Relaxed structures: ZrPtSe3Te

Biaxial strain was applied to a sheet of ZrPtSe3Te in its plane. Positive strain is tensile. Only the atoms relaxed in the strained cells.

A sheet of ZrPtSe3Te, -2% biaxial strain in its plane, relaxed in PBEsol (GPAW):
6
Lattice="6.0517 0 0 0 3.6456 0 0 0 16.5344" pbc="T T F"
Se 1.989 0 6.467
Se 5.188 1.823 7.067
Zr 2.685 1.823 8.163
Pt 0.21 0 8.419
Te 4.094 0 9.983
Se 0.964 1.823 10.043

A sheet of ZrPtSe3Te, -1% biaxial strain in its plane, relaxed in PBEsol (GPAW):
6
Lattice="6.1134 0 0 0 3.6828 0 0 0 16.5344" pbc="T T F"
Se 2.007 0 6.483
Se 5.244 1.841 7.092
Zr 2.713 1.841 8.162
Pt 0.21 0 8.421
Te 4.138 0 9.958
Se 0.972 1.841 10.025

A sheet of ZrPtSe3Te, +1% biaxial strain in its plane, relaxed in PBEsol (GPAW):
6
Lattice="6.2369 0 0 0 3.7572 0 0 0 16.5344" pbc="T T F"
Se 2.047 0 6.517
Se 5.357 1.879 7.137
Zr 2.772 1.879 8.162
Pt 0.206 0 8.423
Te 4.225 0 9.914
Se 0.984 1.879 9.988

A sheet of ZrPtSe3Te, +2% biaxial strain in its plane, relaxed in PBEsol (GPAW):
6
Lattice="6.2987 0 0 0 3.7944 0 0 0 16.5344" pbc="T T F"
Se 2.069 0 6.534
Se 5.414 1.897 7.157
Zr 2.803 1.897 8.164
Pt 0.203 0 8.423
Te 4.269 0 9.894
Se 0.989 1.897 9.969
